FeCo4Pt6Mn (Pmm2)

FeCo4Pt6Mn was built from FeCo4Pt6Ni (Pmm2; itself made from CoPt by substitution) by replacing Ni by Mn.

Structure relaxed by PBEsol in our DFT code. Also run on that structure: r2SCAN (VASP). Relaxed separately: the hybrid HSE06 (our DFT code) and the machine-learned potential SevenNet-l3i5.

Computing times, on virtual CPUs of a shared AMD EPYC server
Method | k-points | One run
PBEsol (our DFT code) | 11×6×3 | 3.1 min on 1 CPU
r2SCAN (VASP) | 11×6×3 | not given
HSEsol (our DFT code) | 10×6×3 | 2.3 min on 16 CPUs
HSE06 (our DFT code) | 10×6×3 | 2.6 min on 16 CPUs
SevenNet-l3i5 | n/a | under 1 s on 1 CPU
One run is the wall time to compute the 12-atom cell from scratch, at fixed geometry with those k-points, plus any analysis of its bands, orbitals and charges, which differs between methods.

The formation energy's elemental references include antiferromagnetic fcc Mn. HSE06 tends to make a metal's bands too wide and its moments too large, so a GGA is often nearer to measurement. The density of states is a broadened average over interpolated bands, and can be 20% or more from the value at the Fermi level itself. Bulk FeCo4Pt6Mn was computed with parallel spins. At its relaxed geometry under PBEsol, the lower of two antiparallel starts ends within 15 meV per magnetic atom, so the true order is left open.

Method | Formation energy (eV/atom) | Spin moment per atom (μB) | Volume per atom (Å³) | Density of states within 0.4 eV of E_F (states/eV per atom)
PBEsol | −0.118 | 1.32 | 13.22 | 1.09
HSE06 | −0.573 | 1.60 | 14.37 | 0.27
SevenNet-l3i5 | −0.143 | n/a | 13.56 | n/a
r2SCAN | n/a | 1.43 | n/a | 0.70

It has no band gap in PBEsol, and the states at the Fermi level are mainly Co d and Pt d. It has none in HSEsol or HSE06 either.

At 0 K, SevenNet-l3i5 finds a vibration that is very soft or unstable.

The crystal is orthorhombic (Pmm2). Its primitive cell in extended XYZ format, in Å:
12
Lattice="2.6787 0 0 0 5.3518 0 0 0 11.0653" pbc="T T T"
Fe 0 2.676 0.005
Co 0 0 11.041
Co 0 0 3.705
Co 0 0 7.385
Co 0 2.676 7.379
Mn 0 2.676 3.683
Pt 1.339 1.317 1.823
Pt 1.339 1.328 5.564
Pt 1.339 1.334 9.21
Pt 1.339 4.035 1.823
Pt 1.339 4.024 5.564
Pt 1.339 4.018 9.21